Relaxed structures: Sc2TiSiO7

Films of Sc2TiSiO7 with (010) faces were cut to different thicknesses. Each has the bulk's composition, and bare surfaces. Indices refer to the conventional cell of the ordered crystal (Cm). The in-plane lattice was held at the bulk's, and all atoms relaxed.

The (010) surface of Sc2TiSiO7 (Cm), 13.1 Å film, relaxed in PBE (Quantum ESPRESSO):
33
Lattice="4.9992 0 0 -1.3506 6.3159 0 0 0 25.1019" pbc="T T F"
O 3.655 1.33 6.494
O 0.126 4.834 6.741
Sc 3.596 6.129 6.824
O 1.956 3.244 7.866
Ti 2.707 1.592 7.995
Si 1.014 4.561 8.082
O 1.034 0.709 8.204
O 2.228 5.734 8.284
O 0.098 4.537 9.459
O 3.679 1.719 9.598
Sc -0.002 0.102 9.895
Sc -0.679 3.21 10.849
O 3.002 4.858 11.029
O 0.758 1.507 11.203
O 2.604 0.125 12.551
Si 1.715 1.497 12.551
O 2.864 2.701 12.551
O 0.375 3.835 12.551
Ti 1.971 4.764 12.551
O 0.758 1.507 13.899
O 3.002 4.858 14.073
Sc -0.679 3.21 14.253
Sc -0.002 0.102 15.207
O 3.679 1.719 15.504
O 0.098 4.537 15.643
O 2.228 5.734 16.818
O 1.034 0.709 16.898
Si 1.014 4.561 17.019
Ti 2.707 1.592 17.107
O 1.956 3.244 17.235
Sc 3.596 6.129 18.278
O 0.126 4.834 18.361
O 3.655 1.33 18.607
